Relaxed structures: Hf2GaAl3

In Hf2GaAl3, one Hf atom in 8 was replaced by Sc, Mn or Zr. All runs used one cell of 24 atoms, in which the atoms and the lattice relaxed.

Hf2GaAl3 (R-3m), relaxed in HSE12:
{"group": "R-3m", "cell": {"a": 5.255, "c": 12.779}, "sites": [["Al", "9d", 0, 0.5, 0.5], ["Ga", "3a", 0, 0, 0], ["Hf", "6c", 0, 0, 0.3762]]}

Sc substituting for Hf in Hf2GaAl3 (R-3m), 1 in 8, relaxed in r2SCAN:
{"group": "R3m", "cell": {"a": 10.517, "c": 12.749}, "sites": [["Al", "9b", 0.0832, 0.1663, 0.1672], ["Al", "9b", 0.1667, 0.0834, 0.8339], ["Al", "18c", 0, 0.2503, 0.4993], ["Ga", "3a", 0, 0, 0.0009], ["Ga", "9b", 0.1673, 0.3347, 0.333], ["Hf", "3a", 0, 0, 0.3744], ["Hf", "9b", 0.1667, 0.3335, 0.9572], ["Hf", "9b", 0.168, 0.3359, 0.71], ["Sc", "3a", 0, 0, 0.6244]]}

Sc substituting for Hf in Hf2GaAl3 (R-3m), 1 in 8, relaxed in PBEsol:
{"group": "R3m", "cell": {"a": 10.48, "c": 12.698}, "sites": [["Al", "9b", 0.0832, 0.1663, 0.1672], ["Al", "9b", 0.1667, 0.0833, 0.8339], ["Al", "18c", 0, 0.2502, 0.4994], ["Ga", "3a", 0, 0, 0.0008], ["Ga", "9b", 0.1673, 0.3346, 0.333], ["Hf", "3a", 0, 0, 0.3744], ["Hf", "9b", 0.1667, 0.3335, 0.9572], ["Hf", "9b", 0.1679, 0.3358, 0.71], ["Sc", "3a", 0, 0, 0.6243]]}

Sc substituting for Hf in Hf2GaAl3 (R-3m), 1 in 8, relaxed in HSE06:
{"group": "R3m", "cell": {"a": 10.537, "c": 12.807}, "sites": [["Al", "9b", 0.0832, 0.1663, 0.1672], ["Al", "9b", 0.1667, 0.0833, 0.8338], ["Al", "18c", 0, 0.2502, 0.4994], ["Ga", "3a", 0, 0, 0.0009], ["Ga", "9b", 0.1674, 0.3347, 0.3331], ["Hf", "3a", 0, 0, 0.3743], ["Hf", "9b", 0.1668, 0.3335, 0.9572], ["Hf", "9b", 0.1679, 0.3359, 0.71], ["Sc", "3a", 0, 0, 0.6243]]}

Sc substituting for Hf in Hf2GaAl3 (R-3m), 1 in 8, relaxed in HSE12:
{"group": "R3m", "cell": {"a": 10.525, "c": 12.799}, "sites": [["Al", "9b", 0.0831, 0.1663, 0.1672], ["Al", "9b", 0.1667, 0.0833, 0.8338], ["Al", "18c", 0.0001, 0.2502, 0.4994], ["Ga", "3a", 0, 0, 0.0009], ["Ga", "9b", 0.1673, 0.3347, 0.3331], ["Hf", "3a", 0, 0, 0.3743], ["Hf", "9b", 0.1668, 0.3335, 0.9572], ["Hf", "9b", 0.1679, 0.3359, 0.7099], ["Sc", "3a", 0, 0, 0.6243]]}

Mn substituting for Hf in Hf2GaAl3 (R-3m), 1 in 8, spin-polarized, relaxed in r2SCAN:
{"group": "R3m", "cell": {"a": 10.472, "c": 12.687}, "sites": [["Al", "9b", 0.0832, 0.1664, 0.1663], ["Al", "9b", 0.1672, 0.0836, 0.8336], ["Al", "18c", 0.0833, 0.4164, 0.1669], ["Ga", "3a", 0, 0, 0.0001], ["Ga", "9b", 0.003, 0.5015, 0.0003], ["Hf", "3a", 0, 0, 0.3782], ["Hf", "9b", 0.0044, 0.5022, 0.3756], ["Hf", "9b", 0.1667, 0.3335, 0.9568], ["Mn", "3a", 0, 0, 0.623]]}

Mn substituting for Hf in Hf2GaAl3 (R-3m), 1 in 8, spin-polarized, relaxed in PBEsol:
{"group": "R3m", "cell": {"a": 10.42, "c": 12.617}, "sites": [["Al", "9b", 0.0833, 0.1666, 0.1661], ["Al", "9b", 0.1671, 0.0835, 0.833], ["Al", "18c", 0.0837, 0.4169, 0.1674], ["Ga", "3a", 0, 0, 0.9997], ["Ga", "9b", 0.0033, 0.5016, 0.0005], ["Hf", "3a", 0, 0, 0.38], ["Hf", "9b", 0.0062, 0.5031, 0.3753], ["Hf", "9b", 0.1667, 0.3334, 0.9566], ["Mn", "3a", 0, 0, 0.6214]]}

Mn substituting for Hf in Hf2GaAl3 (R-3m), 1 in 8, spin-polarized, relaxed in HSE06:
{"group": "R3m", "cell": {"a": 10.506, "c": 12.772}, "sites": [["Al", "9b", 0.0831, 0.1661, 0.1666], ["Al", "9b", 0.1675, 0.0837, 0.8344], ["Al", "18c", 0.0828, 0.4159, 0.1663], ["Ga", "3a", 0, 0, 0.0007], ["Ga", "9b", 0.0026, 0.5013, 0.0002], ["Hf", "3a", 0, 0, 0.377], ["Hf", "9b", 0.0031, 0.5016, 0.3759], ["Hf", "9b", 0.1667, 0.3335, 0.9567], ["Mn", "3a", 0, 0, 0.623]]}

Mn substituting for Hf in Hf2GaAl3 (R-3m), 1 in 8, spin-polarized, relaxed in HSE12:
{"group": "R3m", "cell": {"a": 10.498, "c": 12.769}, "sites": [["Al", "9b", 0.083, 0.1661, 0.1666], ["Al", "9b", 0.1676, 0.0838, 0.8346], ["Al", "18c", 0.0826, 0.4158, 0.1662], ["Ga", "3a", 0, 0, 0.0008], ["Ga", "9b", 0.0027, 0.5013, 0.0002], ["Hf", "3a", 0, 0, 0.3767], ["Hf", "9b", 0.0029, 0.5015, 0.376], ["Hf", "9b", 0.1667, 0.3335, 0.9567], ["Mn", "3a", 0, 0, 0.623]]}

Zr substituting for Hf in Hf2GaAl3 (R-3m), 1 in 8, relaxed in r2SCAN:
{"group": "R3m", "cell": {"a": 10.511, "c": 12.745}, "sites": [["Al", "9b", 0.0833, 0.1667, 0.1668], ["Al", "9b", 0.1668, 0.0834, 0.8338], ["Al", "18c", 0.083, 0.4163, 0.1663], ["Ga", "3a", 0, 0, 0.0002], ["Ga", "9b", 0.1667, 0.3334, 0.3333], ["Hf", "3a", 0, 0, 0.3759], ["Hf", "9b", 0, 0.5, 0.6236], ["Hf", "9b", 0.167, 0.3341, 0.7099], ["Zr", "3a", 0, 0, 0.6236]]}

Zr substituting for Hf in Hf2GaAl3 (R-3m), 1 in 8, relaxed in PBEsol:
{"group": "R3m", "cell": {"a": 10.473, "c": 12.694}, "sites": [["Al", "9b", 0.0833, 0.1667, 0.1668], ["Al", "9b", 0.1668, 0.0834, 0.8338], ["Al", "18c", 0, 0.2503, 0.4997], ["Ga", "3a", 0, 0, 0.0002], ["Ga", "9b", 0.1668, 0.3336, 0.3333], ["Hf", "3a", 0, 0, 0.376], ["Hf", "9b", 0, 0.5, 0.6234], ["Hf", "9b", 0.167, 0.3341, 0.7101], ["Zr", "3a", 0, 0, 0.6235]]}

Zr substituting for Hf in Hf2GaAl3 (R-3m), 1 in 8, relaxed in HSE06:
{"group": "R3m", "cell": {"a": 10.528, "c": 12.802}, "sites": [["Al", "9b", 0.0834, 0.1667, 0.1668], ["Al", "9b", 0.1668, 0.0834, 0.8336], ["Al", "18c", 0, 0.2502, 0.4998], ["Ga", "3a", 0, 0, 0.0001], ["Ga", "9b", 0.1668, 0.3336, 0.3333], ["Hf", "3a", 0, 0, 0.3759], ["Hf", "9b", 0, 0.5, 0.6237], ["Hf", "9b", 0.167, 0.3339, 0.7097], ["Zr", "3a", 0, 0, 0.6238]]}

Zr substituting for Hf in Hf2GaAl3 (R-3m), 1 in 8, relaxed in HSE12:
{"group": "R3m", "cell": {"a": 10.516, "c": 12.794}, "sites": [["Al", "9b", 0.0834, 0.1668, 0.1668], ["Al", "9b", 0.1667, 0.0834, 0.8336], ["Al", "18c", 0, 0.2502, 0.4998], ["Ga", "3a", 0, 0, 0.0001], ["Ga", "9b", 0.1668, 0.3335, 0.3333], ["Hf", "3a", 0, 0, 0.3758], ["Hf", "9b", 0, 0.5, 0.6238], ["Hf", "9b", 0.1669, 0.3339, 0.7096], ["Zr", "3a", 0, 0, 0.6239]]}
